Relaxed structures: Au5InGe

One point defect at a time was put into Au5InGe: In vacancy; B interstitial. The perfect cell has 28 atoms. Its lattice was held, and the atoms relaxed.

Au5InGe (P4/mmm), relaxed in r2SCAN:
{"group": "P4/mmm", "cell": {"a": 4.333, "c": 7.007}, "sites": [["Au", "1a", 0, 0, 0], ["Au", "4i", 0, 0.5, 0.2831], ["Ge", "1b", 0, 0, 0.5], ["In", "1c", 0.5, 0.5, 0]]}

Au5InGe (P4/mmm), relaxed in PBEsol:
{"group": "P4/mmm", "cell": {"a": 4.298, "c": 6.942}, "sites": [["Au", "1a", 0, 0, 0], ["Au", "4i", 0, 0.5, 0.2831], ["Ge", "1b", 0, 0, 0.5], ["In", "1c", 0.5, 0.5, 0]]}

A neutral In vacancy in Au5InGe (P4/mmm), 28-atom cell, relaxed in r2SCAN:
{"group": "I4/mmm", "cell": {"a": 8.666, "c": 14.014}, "sites": [["Au", "8h", 0.2429, 0.2429, 0.5], ["Au", "16n", 0, 0.2411, 0.3602], ["Au", "16n", 0, 0.2506, 0.1399], ["Ge", "8f", 0.25, 0.25, 0.25], ["In", "2a", 0, 0, 0], ["In", "4c", 0, 0.5, 0]]}

A neutral In vacancy in Au5InGe (P4/mmm), 28-atom cell, relaxed in PBEsol:
{"group": "I4/mmm", "cell": {"a": 8.597, "c": 13.884}, "sites": [["Au", "8h", 0.2447, 0.2447, 0.5], ["Au", "16n", 0, 0.2404, 0.3607], ["Au", "16n", 0, 0.2512, 0.1403], ["Ge", "8f", 0.25, 0.25, 0.25], ["In", "2a", 0, 0, 0], ["In", "4c", 0, 0.5, 0]]}

A neutral B interstitial in Au5InGe (P4/mmm), 28-atom cell, relaxed in r2SCAN:
29
Lattice="8.6655 0 0 0 -8.6655 0 -4.3328 -4.3328 -7.007" pbc="T T T"
Au -0.066 -8.545 -6.988
Au 4.145 -4.339 -6.983
In 2.2 -6.584 -6.853
In -2.546 -10.544 -6.836
Au -0.13 -10.891 -5.322
Au 2.134 -9.069 -5.302
Au 4.682 -6.519 -5.273
Au -2.174 -4.278 -5.335
Au -0.04 -6.443 -4.98
Au 2.028 -4.359 -4.969
Au 4.184 -11.017 -4.866
Au -2.056 -8.6 -4.883
Ge 0.276 -8.638 -3.588
Ge 3.731 -8.135 -3.576
Ge 4.226 -4.669 -3.559
Ge -0.224 -4.213 -3.584
B 5.163 -9.564 -3.548
Au 0.391 -2.13 -2.195
Au 6.73 -9.085 -2.089
Au -0.049 -6.514 -2.071
Au 6.379 -4.784 -2.144
Au 2.079 -4.404 -2.074
Au 4.706 -2.456 -2.078
Au 2.063 -8.466 -1.622
Au 4.047 -6.476 -1.606
In 6.475 -6.775 -0.184
Au 8.469 -4.179 -0.245
In 2.352 -2.232 -0.203
Au 4.485 -0.235 -0.168

A neutral B interstitial in Au5InGe (P4/mmm), 28-atom cell, relaxed in PBEsol:
29
Lattice="8.5967 0 0 0 -8.5967 0 -4.2984 -4.2984 -6.9418" pbc="T T T"
In -2.328 -10.573 -6.866
In 2.22 -6.534 -6.895
Au 2.017 -8.917 -5.324
Au 4.613 -6.414 -5.156
Au -2.123 -4.272 -5.235
Au -0.088 -10.841 -5.123
Au 4.173 -10.871 -4.959
Au 0.016 -6.48 -4.979
Au -2.076 -8.542 -4.906
Au 2.076 -4.385 -4.933
B 5.097 -9.479 -3.571
Ge 3.616 -8.117 -3.601
Ge 0.198 -8.664 -3.518
Ge 4.326 -4.478 -3.523
Ge -0.157 -4.298 -3.511
Au 6.544 -8.807 -2.103
Au 2.086 -4.333 -2.099
Au 4.52 -2.322 -2.066
Au -0.068 -6.477 -2.043
Au 0.117 -2.188 -2
Au 6.418 -4.5 -1.89
Au 4.156 -6.437 -1.785
Au 2.042 -8.466 -1.651
In 2.283 -2.218 -0.176
In 6.408 -6.713 -0.141
Au 4.153 -4.256 -0.057
Au 4.415 -0.189 -0.121
Au -0.004 -4.284 -0.036
Au 8.424 -0.027 -0.012
